Orthorhombic AgInSe2 from first principles

AgInSe2 was modelled from AgInSe2 (I-42d) by rearranging the Ag and In atoms into a pattern of space group Amm2.

Structure relaxed by r2SCAN in the program VASP. Relaxed separately: PBEsol (VASP) and the machine-learned potential PET-OMat-S.

Computing times, on virtual CPUs of a shared Intel Xeon server
Method | k-points | One run
r2SCAN (VASP) | 5×5×4 | not given
r2SCAN (GPAW) | 5×5×4 | 16 min on 8 CPUs
PBEsol (VASP) | 5×5×4 | not given
v2-sregTM (VASP) | 5×5×4 | not given
HSE06 (VASP) | 6×6×4 | not given
PET-OMat-S | n/a | under 1 s on 1 CPU
One run is the wall time to compute the 16-atom cell from scratch, at fixed geometry with those k-points, plus any analysis of its bands, orbitals and charges, which differs between methods. HSE06 (VASP) takes its exact exchange from every second k-point along each axis.

data_AgInSe2
_symmetry_space_group_name_H-M 'Amm2'
_symmetry_Int_Tables_number 38
_cell_length_a 8.667
_cell_length_b 8.59
_cell_length_c 12.174
_cell_angle_alpha 90
_cell_angle_beta 90
_cell_angle_gamma 90
loop_
_atom_site_label
_atom_site_fract_x
_atom_site_fract_y
_atom_site_fract_z
Se1 0 0 0.3812
Se2 0.5 0 0.8778
Se3 0.2519 0.242 0.1242
Se4 0 0 0.8725
Se5 0.5 0 0.3729
Ag1 0 0.2569 0.2535
In1 0.5 0.2672 0.243
Ag2 0.2386 0 0.9889
In2 0.2398 0 0.5123

In has 4 Se at 2.59 to 2.82 Å; Ag has 4 Se at 2.51 to 2.70 Å.

Property | Method and value
Formation energy (eV/atom) | r2SCAN gives −0.449, PBEsol gives −0.301, PET-OMat-S gives −0.361
Volume per atom (Å³) | r2SCAN gives 28.32, PBEsol gives 27.53, PET-OMat-S gives 29.29
Bulk modulus (GPa) | PET-OMat-S gives 41

It has no band gap in r2SCAN. It has none in HSE06 either. The hybrid r2SCAN0 in the program VASP has no result, as it ends with partly filled bands, in which exact exchange at long range can trap a run.

A sample of this composition has been made, with a cell that fits I-42d (quoted by Ozaki and Adachi, 2006).

At 0 K, PET-OMat-S finds no imaginary vibration at the zone centre. In r2SCAN another ordering, of space group Fdd2, lies 85 meV/atom lower.